Relaxed structures: MgO2

In MgO2, one Mg atom in 16 was replaced by Al or Pd. All runs used one cell of 48 atoms, in which the atoms and the lattice relaxed.

Al substituting for Mg in MgO2 (Pa-3), 1 in 16, spin-polarized, relaxed in r2SCAN:
{"group": "R-3", "cell": {"a": 13.648, "c": 8.348}, "sites": [["Al", "3a", 0, 0, 0], ["Mg", "9e", 0, 0.5, 0], ["Mg", "18f", 0.0007, 0.2495, 0.0005], ["Mg", "18f", 0.0823, 0.9159, 0.6673], ["O", "6c", 0, 0, 0.4111], ["O", "18f", 0.0005, 0.4996, 0.411], ["O", "18f", 0.0183, 0.8921, 0.127], ["O", "18f", 0.0234, 0.3869, 0.1372], ["O", "18f", 0.0286, 0.8086, 0.4689], ["O", "18f", 0.0526, 0.1965, 0.1966]]}

Al substituting for Mg in MgO2 (Pa-3), 1 in 16, spin-polarized, relaxed in PBEsol:
{"group": "R-3", "cell": {"a": 13.666, "c": 8.358}, "sites": [["Al", "3a", 0, 0, 0], ["Mg", "9e", 0, 0.5, 0], ["Mg", "18f", 0.0007, 0.7513, 0.0005], ["Mg", "18f", 0.0822, 0.1664, 0.6673], ["O", "6c", 0, 0, 0.4116], ["O", "18f", 0.0005, 0.5009, 0.4114], ["O", "18f", 0.0187, 0.1265, 0.1271], ["O", "18f", 0.0238, 0.6368, 0.1373], ["O", "18f", 0.0285, 0.2202, 0.4689], ["O", "18f", 0.0528, 0.8566, 0.1964]]}

Al substituting for Mg in MgO2 (Pa-3), 1 in 16, spin-polarized, relaxed in r2SCAN+D3(BJ)-ATM:
{"group": "R-3", "cell": {"a": 13.611, "c": 8.325}, "sites": [["Al", "3a", 0, 0, 0], ["Mg", "9e", 0, 0.5, 0], ["Mg", "18f", 0.0007, 0.2495, 0.0004], ["Mg", "18f", 0.0823, 0.9159, 0.6673], ["O", "6c", 0, 0, 0.411], ["O", "18f", 0.0005, 0.4995, 0.4109], ["O", "18f", 0.0181, 0.892, 0.127], ["O", "18f", 0.0234, 0.3868, 0.1372], ["O", "18f", 0.0287, 0.8086, 0.4689], ["O", "18f", 0.0526, 0.1966, 0.1967]]}

Pd substituting for Mg in MgO2 (Pa-3), 1 in 16, spin-polarized, relaxed in r2SCAN:
{"group": "R-3", "cell": {"a": 13.723, "c": 8.424}, "sites": [["Mg", "9e", 0, 0.5, 0], ["Mg", "18f", 0.0003, 0.2513, 0.9987], ["Mg", "18f", 0.0833, 0.1671, 0.665], ["O", "6c", 0, 0, 0.4115], ["O", "18f", 0.0005, 0.5006, 0.5884], ["O", "18f", 0.0244, 0.6369, 0.1383], ["O", "18f", 0.0264, 0.1443, 0.1445], ["O", "18f", 0.0298, 0.2204, 0.4706], ["O", "18f", 0.0538, 0.8552, 0.1987], ["Pd", "3a", 0, 0, 0]]}

Pd substituting for Mg in MgO2 (Pa-3), 1 in 16, spin-polarized, relaxed in PBEsol:
{"group": "R-3", "cell": {"a": 13.733, "c": 8.435}, "sites": [["Mg", "9e", 0, 0.5, 0], ["Mg", "18f", 0.0003, 0.2511, 0.9985], ["Mg", "18f", 0.0831, 0.167, 0.6652], ["O", "6c", 0, 0, 0.412], ["O", "18f", 0.0005, 0.5005, 0.588], ["O", "18f", 0.0245, 0.6368, 0.1386], ["O", "18f", 0.027, 0.1436, 0.1438], ["O", "18f", 0.0294, 0.2204, 0.4706], ["O", "18f", 0.054, 0.8553, 0.1988], ["Pd", "3a", 0, 0, 0]]}

Pd substituting for Mg in MgO2 (Pa-3), 1 in 16, spin-polarized, relaxed in r2SCAN+D3(BJ)-ATM:
{"group": "R-3", "cell": {"a": 13.686, "c": 8.402}, "sites": [["Mg", "9e", 0, 0.5, 0], ["Mg", "18f", 0.0003, 0.2514, 0.9986], ["Mg", "18f", 0.0833, 0.1672, 0.665], ["O", "6c", 0, 0, 0.4113], ["O", "18f", 0.0005, 0.5006, 0.5886], ["O", "18f", 0.0243, 0.6368, 0.1383], ["O", "18f", 0.0264, 0.1444, 0.1445], ["O", "18f", 0.0298, 0.2203, 0.4705], ["O", "18f", 0.0537, 0.8551, 0.1988], ["Pd", "3a", 0, 0, 0]]}
